Relaxed structures: KBaFe4As4

Biaxial strain was applied to KBaFe4As4 in the (100) plane. Positive strain is tensile. Indices refer to the conventional cell of the ordered crystal (C2/m). On the tetragonal axes of the simpler crystal in which K and Ba aren't told apart, (100) is of the type {001}. The atoms and the rest of the lattice relaxed, so that the only stress is the imposed one.

KBaFe4As4 (C2/m), +0.75% biaxial strain in the (100) plane, spin-polarized, relaxed in PBEsol (GPAW):
{"group": "C2/m", "cell": {"a": 13.48, "b": 3.851, "c": 7.656, "beta": 106.26}, "sites": [["As", "4i", 0.1488, 0.5, 0.323], ["As", "4i", 0.1518, 0.5, 0.8265], ["Ba", "2a", 0, 0, 0], ["Fe", "4i", 0.2487, 0, 0.3776], ["Fe", "4i", 0.2497, 0.5, 0.1262], ["K", "2c", 0, 0, 0.5]]}

KBaFe4As4 (C2/m), +1.5% biaxial strain in the (100) plane, spin-polarized, relaxed in PBEsol (GPAW):
{"group": "C2/m", "cell": {"a": 13.305, "b": 3.88, "c": 7.713, "beta": 106.85}, "sites": [["As", "4i", 0.1515, 0.5, 0.8258], ["As", "4i", 0.1516, 0.5, 0.3256], ["Ba", "2a", 0, 0, 0], ["Fe", "4i", 0.2494, 0, 0.8748], ["Fe", "4i", 0.2495, 0, 0.3748], ["K", "2c", 0, 0, 0.5]]}

KBaFe4As4 (C2/m), +2.25% biaxial strain in the (100) plane, other dimensions held, spin-polarized, relaxed in PBEsol (GPAW):
{"group": "C2/m", "cell": {"a": 13.625, "b": 3.908, "c": 7.77, "beta": 106.28}, "sites": [["As", "4i", 0.1509, 0.5, 0.3225], ["As", "4i", 0.1539, 0.5, 0.8282], ["Ba", "2a", 0, 0, 0], ["Fe", "4i", 0.2488, 0, 0.3784], ["Fe", "4i", 0.25, 0.5, 0.1258], ["K", "2c", 0, 0, 0.5]]}
